La7Sn3S2 (Cmmm)

This crystal was modelled from La7Sn3O2 (Cmmm) by replacing O by S.

The geometry is from r2SCAN (VASP, 520 eV cutoff) under symmetry constraints. Values from PBEsol (VASP), the machine-learned potential MACE-MPA-0 and GAM (VASP) follow a separate relaxation.

Computing times, on virtual CPUs of a shared Intel Xeon server
Method | k-points | One run
r2SCAN (VASP) | 7×6×6 | 11 min on 16 CPUs
PBEsol (VASP) | 7×6×6 | 5.2 min on 16 CPUs
GAM (VASP) | 7×6×6 | 10 min on 16 CPUs
MACE-MPA-0 | n/a | under 1 s on 1 CPU
One run is the wall time to compute the 12-atom cell from scratch, at fixed geometry with those k-points, plus any analysis of its bands, orbitals and charges, which differs between methods.

A machine-learned potential finds that this structure, once disturbed, distorts and gains at least 72 meV per atom. The formation energy's elemental references include the S8 molecule. GAM is a nonseparable gradient functional of the Minnesota family, made for molecules, including those with transition metals. The density of states is a broadened average over interpolated bands, and can be 20% or more from the value at the Fermi level itself.

Orthorhombic, Cmmm (No. 65), with a = 5.534 Å, b = 26.069 Å, c = 5.338 Å
S 4i (0, 0.1084, 0)
Sn 2c (0, 1/2, 1/2), 4j (0, 0.3109, 1/2)
La 2a (0, 0, 0), 4i (0, 0.2155, 0), 4i (0, 0.3913, 0), 4j (0, 0.0942, 1/2)

At 0 K, MACE-MPA-0 finds a vibration that is very soft or unstable.

Property | r2SCAN | PBEsol | MACE-MPA-0 | GAM
Formation energy (eV/atom) | −1.112 | −0.995 | −0.990 | −0.702
Volume per atom (Å³) | 32.09 | 30.59 | 31.73 | 33.69
Density of states within 0.4 eV of E_F (states/eV per atom) | 0.81 | 0.86 | n/a | n/a

It has no band gap in r2SCAN, and the states at the Fermi level are mainly La d.